Monoclinic Mn2Sb2Fe2O9 from first principles

The starting structure is that of Bi2Fe4O9 (Pbam), with the Fe on one of its sites replaced by Mn, and Bi replaced by Sb.

VASP relaxed the atoms and the lattice in PBE+U, with PBE PAW potentials (O, Mn_pv, Fe_pv, Sb), a 520 eV cutoff, Gaussian smearing of 0.05 eV, U = 3.9 eV on Mn d, U = 5.3 eV on Fe d and 3×3×4 k-points along the computed cell's own vectors. r2SCAN was run once at that geometry, with no U, from the same starting spins. The spins are collinear and spin–orbit coupling is left out, so no moment has an orbital part. An atom's moment is the part within a sphere round it, so the atoms' moments needn't add up to the cell's. In a test, such moments on V to Ni lay typically 0.2 to 0.4 μB from measured ordered moments. In a test, a search of spin orders like the one below ended with antiparallel spins for three in four known antiferromagnets, and with parallel ones for seven in eight ferromagnets.

Computing times, on virtual CPUs of a shared Intel Xeon server
Method | k-points | Work | Runs | Total CPU time
PBE+U (VASP) | 3×3×4 | 1 cell of 30 atoms, relaxed | 6 | 5.5 h
r2SCAN (VASP) | 3×3×4 | 1 cell of 30 atoms, fixed geometry | 1 | 1.9 h
A total includes any relaxation, mostly from another method's geometry, and further runs for band edges, spin states, other properties or references, whose cells and meshes can differ.

The relaxed crystal lies within 0.1 Å of the higher symmetry Pbam. In a test of crystals so near a higher symmetry, about one in twenty had stopped over 1 meV per atom short of its minimum. The PBE+U formation energy is against the pure elements, each relaxed by the same method but with no U on Mn or Fe. It includes the fitted corrections of Wang et al. (2021) that the Materials Project uses: −0.687 eV for each O, −1.668 eV for each Mn and −2.256 eV for each Fe. In a test on known compounds, such values lay typically 0.05 eV per atom from measured enthalpies, and over 0.18 in one case of ten. It doesn't show whether the crystal is stable against other compounds.

Property | Method and value
Net spin moment of the 30-atom cell | PBE+U gives 0.00 μB, r2SCAN gives 0.00 μB
Formation energy | PBE+U gives −1.813 eV/atom
Volume | PBE+U gives 14.25 Å³ per atom

In PBE+U the state given has antiparallel spins that cancel, and a gap at the computed k-points. Its spins started with sizes of 5 μB on Mn and 5 μB on Fe. The crystal was first relaxed from a start with parallel spins, and two other patterns of signs were then tried at that geometry. The lower lay 86 meV per atom of Fe or Mn below the first state, so it was relaxed in its turn and is the one given. The first had parallel spins, with a net moment of 36.00 μB for this cell. An order that wasn't tried may lie lower. The relaxation kept the symmetry of the atoms and their starting spins. Any distortions of under 0.02 Å were then averaged out. The crystal started in the space group Pbam and ended in P21/c. That change may belong to this one state at 0 K, and need not be seen in a sample.

The crystal is monoclinic (P21/c). Its 30-atom cell in POSCAR format:
Mn2Sb2Fe2O9
1.0
8.294 0 0.0096
0 8.6775 0
0.0069 0 5.9417
O Mn Fe Sb
18 4 4 4
Direct
0.5 0.5 0.5
0 0 0.5
0.8557 0.2824 0.238
0.1438 0.7164 0.2403
0.3562 0.2164 0.7597
0.6443 0.7824 0.762
0.1443 0.7176 0.762
0.8562 0.2836 0.7597
0.6438 0.7836 0.2403
0.3557 0.2176 0.238
0.6266 0.0858 0.5006
0.3734 0.9142 0.4994
0.1266 0.4142 0.5006
0.8734 0.5858 0.4994
0.6386 0.0728 0.9994
0.3614 0.9272 0.0006
0.1386 0.4272 0.9994
0.8614 0.5728 0.0006
0.0021 0.5003 0.2556
0.4979 0.0003 0.7444
0.9979 0.4997 0.7444
0.5021 0.9997 0.2556
0.8484 0.153 0.4998
0.1516 0.847 0.5002
0.3484 0.347 0.4998
0.6516 0.653 0.5002
0.689 0.3091 0.0002
0.311 0.6909 0.9998
0.189 0.1909 0.0002
0.811 0.8091 0.9998

Spin moments in μB, in the same order of atoms:
PBE+U: 0.00 0.00 0.12 −0.07 −0.07 0.12 −0.12 0.07 0.07 −0.12 0.08 −0.08 −0.08 0.08 0.00 0.00 0.00 0.00 3.84 3.84 −3.84 −3.84 4.20 −4.20 −4.20 4.20 0.02 −0.02 −0.02 0.02
r2SCAN: 0.00 0.00 0.16 −0.10 −0.10 0.16 −0.16 0.10 0.10 −0.16 0.10 −0.10 −0.10 0.10 0.00 0.00 0.00 0.00 3.70 3.70 −3.70 −3.70 3.95 −3.95 −3.95 3.95 0.02 −0.02 −0.02 0.02